Relaxed structures: Sn2AsBr

In Sn2AsBr at 1.5 GPa, every As atom was replaced by P, Sb or Bi. Each began in the structure of Sn2AsBr, and the atoms and the lattice relaxed at 1.5 GPa within its symmetry.

Sn2PBr (Amm2), at 1.5 GPa, relaxed in rVV10:
{"group": "Amm2", "cell": {"a": 4.227, "b": 4.303, "c": 11.922}, "sites": [["Br", "2a", 0, 0, 0.6237], ["P", "2b", 0.5, 0, 0.3515], ["Sn", "2a", 0, 0, 0.8848], ["Sn", "2b", 0.5, 0, 0.1399]]}

Sn2SbBr (Amm2), at 1.5 GPa, relaxed in rVV10:
{"group": "Amm2", "cell": {"a": 4.33, "b": 4.462, "c": 12.348}, "sites": [["Br", "2a", 0, 0, 0.636], ["Sb", "2b", 0.5, 0, 0.3519], ["Sn", "2a", 0, 0, 0.8978], ["Sn", "2b", 0.5, 0, 0.1143]]}

Sn2BiBr (Amm2), at 1.5 GPa, relaxed in rVV10:
{"group": "Amm2", "cell": {"a": 3.597, "b": 5.243, "c": 13.037}, "sites": [["Bi", "2b", 0.5, 0, 0.3492], ["Br", "2a", 0, 0, 0.628], ["Sn", "2a", 0, 0, 0.9076], ["Sn", "2b", 0.5, 0, 0.1153]]}
